Relaxed structures: ZrCrAlC

Films of ZrCrAlC with (11-20) faces were cut to different thicknesses. Each has the bulk's composition, and bare surfaces. Indices refer to the conventional cell of the ordered crystal (P-6m2). The in-plane lattice was held at the bulk's, and all atoms relaxed.

The (11-20) surface of ZrCrAlC (P-6m2), 4.6 Å film, spin-polarized, relaxed in PBEsol:
24
Lattice="13.6434 0 0 0 5.3184 0 0 0 16.0706" pbc="T T F"
Zr 4.345 4.289 6.385
Zr 9.298 4.289 6.385
Al 6.822 0.719 6.54
C 3.086 2.583 6.626
C 10.558 2.583 6.626
Al 0 4.694 6.725
Cr 2.021 1.037 7.05
Cr 11.622 1.037 7.05
Zr 4.565 1.686 8.035
Zr 9.078 1.686 8.035
Al 0 2.284 8.035
Cr 2.214 3.541 8.035
Cr 11.43 3.541 8.035
Al 6.822 3.6 8.035
C 3.255 5.169 8.035
C 10.388 5.169 8.035
Cr 2.021 1.037 9.02
Cr 11.622 1.037 9.02
Al 0 4.694 9.346
C 3.086 2.583 9.444
C 10.558 2.583 9.444
Al 6.822 0.719 9.53
Zr 4.345 4.289 9.686
Zr 9.298 4.289 9.686

The (11-20) surface of ZrCrAlC (P-6m2), 6.1 Å film, spin-polarized, relaxed in PBEsol:
32
Lattice="13.6434 0 0 0 5.3184 0 0 0 17.6058" pbc="T T F"
Zr 4.161 4.389 6.336
Zr 9.482 4.389 6.336
C 3.02 2.608 6.623
C 10.623 2.608 6.623
Al 6.822 0.578 6.81
Al 0 4.628 6.832
Cr 2.011 1.065 6.858
Cr 11.632 1.065 6.858
Al 6.822 3.433 7.746
Zr 4.493 1.738 8.038
Zr 9.15 1.738 8.038
C 3.117 5.269 8.008
C 10.527 5.269 8.008
Al 0 2.006 8.094
Cr 2.146 3.543 8.132
Cr 11.497 3.543 8.132
Cr 2.146 0.883 9.474
Cr 11.497 0.883 9.474
Al 0 4.665 9.512
C 3.117 2.61 9.598
C 10.527 2.61 9.598
Zr 4.493 4.397 9.568
Zr 9.15 4.397 9.568
Al 6.822 0.773 9.86
Cr 2.011 3.724 10.748
Cr 11.632 3.724 10.748
Al 0 1.969 10.773
Al 6.822 3.237 10.796
C 3.02 5.267 10.983
C 10.623 5.267 10.983
Zr 4.161 1.729 11.27
Zr 9.482 1.729 11.27

The (11-20) surface of ZrCrAlC (P-6m2), 7.7 Å film, spin-polarized, relaxed in PBEsol:
40
Lattice="13.6434 0 0 0 5.3184 0 0 0 19.1411" pbc="T T F"
Zr 4.087 4.375 6.302
Zr 9.557 4.375 6.302
Al 6.822 0.563 6.637
C 2.897 2.616 6.662
C 10.747 2.616 6.662
Al 0 4.515 6.919
Cr 1.93 1.018 7.005
Cr 11.713 1.018 7.005
Al 6.822 3.35 7.286
Zr 4.49 1.731 7.901
Zr 9.154 1.731 7.901
C 3.173 5.244 8.061
C 10.47 5.244 8.061
Al 0 2.039 8.249
Cr 2.183 3.544 8.186
Cr 11.461 3.544 8.186
Cr 2.231 0.907 9.571
Cr 11.412 0.907 9.571
Al 6.822 1.488 9.571
C 3.241 2.621 9.571
C 10.403 2.621 9.571
Zr 4.653 4.402 9.571
Zr 8.99 4.402 9.571
Al 0 4.611 9.571
Al 0 2.039 10.892
Cr 2.183 3.544 10.955
Cr 11.461 3.544 10.955
C 3.173 5.244 11.08
C 10.47 5.244 11.08
Zr 4.49 1.731 11.24
Zr 9.154 1.731 11.24
Al 6.822 3.35 11.855
Cr 1.93 1.018 12.136
Cr 11.713 1.018 12.136
Al 0 4.515 12.222
Al 6.822 0.563 12.504
C 2.897 2.616 12.479
C 10.747 2.616 12.479
Zr 4.087 4.375 12.839
Zr 9.557 4.375 12.839
